Relaxed structures: MgV2O5

The amount of Cd in MgV2O5 was varied, by putting it in place of one V atom in cells of 48, 32 and 16 atoms. In each cell the atoms and the lattice relaxed.

MgV2O5 (Cmcm), spin-polarized, relaxed in PBEsol:
{"group": "Cmcm", "cell": {"a": 3.655, "b": 10.027, "c": 10.964}, "sites": [["Mg", "4c", 0, 0.1087, 0.75], ["O", "4c", 0, 0.3036, 0.25], ["O", "8f", 0, 0.0421, 0.1265], ["O", "8f", 0, 0.2368, 0.5767], ["V", "8f", 0, 0.201, 0.0978]]}

Cd substituting for V in MgV2O5 (Cmcm), 8.33% Cd, spin-polarized, relaxed in PBEsol:
48
Lattice="5.4595 4.9905 -0.1275 -5.4595 4.9905 -0.1275 0 -0.2774 10.9354" pbc="T T T"
O -1.84 7.391 0.643
O 1.82 7.377 0.682
O 0.02 2.401 0.771
V -0.02 7.987 0.898
V -1.8 2.996 1.026
V 1.82 3.024 1.022
O 1.82 4.64 1.2
O -0.002 9.588 1.184
O -1.818 4.598 1.311
Mg 1.82 6.21 2.513
Mg -1.906 6.118 2.647
O -0.096 6.996 2.583
O -1.724 2.005 2.711
O 1.82 2.082 2.673
Mg 0.087 1.127 2.775
O 1.82 4.644 3.767
O -0.002 9.607 3.928
O -1.818 4.616 4.055
O 1.82 7.463 4.237
V 0.004 8.008 4.242
V -1.824 3.018 4.369
O -1.927 7.458 4.532
O 0.107 2.468 4.659
V 1.82 3.283 4.651
O -0.065 7.52 6.074
O -1.755 2.529 6.201
O 1.82 4.189 6.256
Cd 1.82 6.313 6.368
V -1.805 6.731 6.357
O 1.82 1.646 6.468
V -0.015 1.74 6.485
O -1.336 5.217 6.726
O 4.976 5.217 6.726
Mg 0.008 8.662 7.854
Mg -1.828 3.672 7.981
O -1.779 7.676 8.006
O -0.041 2.685 8.134
Mg 1.82 3.491 8.141
O 1.82 7.882 8.136
O 1.82 5.242 9.056
O -1.848 5.102 9.41
O 0.028 0.112 9.537
V 1.82 6.787 9.637
V -1.818 6.7 9.698
V -0.001 1.71 9.826
O 1.82 2.382 10.005
O -0.01 7.279 9.956
O -1.809 2.289 10.084

Cd substituting for V in MgV2O5 (Cmcm), 12.5% Cd, spin-polarized, relaxed in PBEsol:
32
Lattice="-2.0926 5.0877 -0.1352 7.1883 -0.421 0.0499 -3.6663 0.481 -11.1829" pbc="T T T"
O -0.182 2.691 -10.416
O -3.764 2.727 -10.301
V 1.647 3.088 -10.056
V -1.954 3.332 -10.112
O -1.98 4.943 -9.853
O 1.73 4.682 -9.725
O 1.587 2.129 -8.39
O -1.887 2.354 -8.436
Mg 3.422 1.135 -8.333
Mg -0.202 1.283 -8.312
O -1.896 4.928 -7.092
O 1.714 4.781 -6.926
O 3.415 2.432 -6.69
V 1.678 3.151 -6.692
V -1.976 3.345 -6.738
O -0.185 2.646 -6.523
O -2.008 2.977 -4.852
O 1.621 2.716 -4.843
Cd 3.271 1.236 -4.579
V -0.224 2.397 -4.581
O -0.472 0.793 -4.38
O 0.101 4.646 -4.048
Mg -1.823 4.412 -3.35
Mg 1.589 3.8 -2.918
O -0.126 2.652 -2.698
O 3.495 2.972 -2.648
O 3.602 0.377 -1.641
O -0.03 0.308 -1.439
V 3.588 1.954 -1.193
V -0.067 1.897 -1.092
O 1.708 2.478 -0.825
O 5.386 2.191 -0.742

Cd substituting for V in MgV2O5 (Cmcm), 25% Cd, spin-polarized, relaxed in PBEsol:
16
Lattice="-3.536 0 0 1.768 4.9355 0.109 0 -0.2199 -12.6479" pbc="T T T"
O 0 2.178 -11.651
V -1.768 2.717 -11.3
O -1.768 4.284 -10.883
O -1.768 1.704 -9.746
Mg 0 0.8 -9.549
O -1.768 4.251 -8.103
O 0 2.129 -7.949
V -1.768 2.665 -7.726
O -1.768 2.563 -6.036
Cd 0 1.974 -4.796
O 0 0.003 -4.408
Mg -1.768 4.067 -2.662
O 0 3.036 -2.541
O 0 0.549 -1.352
V 0 2.128 -0.982
O -1.768 2.678 -0.626
